Relaxed structures: WSe2

In WSe2, every Se atom was replaced by S or Te. Each began in the structure of WSe2, and the atoms and the lattice relaxed within its symmetry.

WSe2 (P63/mmc), relaxed in optB88-vdW (SIESTA):
{"group": "P6_3/mmc", "cell": {"a": 3.347, "c": 13.175}, "sites": [["Se", "4f", "1/3", "2/3", 0.621], ["W", "2c", "1/3", "2/3", 0.25]]}

WTe2 (P63/mmc), relaxed in optB88-vdW (SIESTA):
{"group": "P6_3/mmc", "cell": {"a": 3.596, "c": 14.194}, "sites": [["Te", "4f", "1/3", "2/3", 0.6208], ["W", "2c", "1/3", "2/3", 0.25]]}

WS2 (P63/mmc), held on the lattice of WSe2, relaxed in LDA (Quantum ESPRESSO):
{"group": "P6_3/mmc", "cell": {"a": 3.249, "c": 12.768}, "sites": [["S", "4f", "1/3", "2/3", 0.6307], ["W", "2c", "1/3", "2/3", 0.25]]}
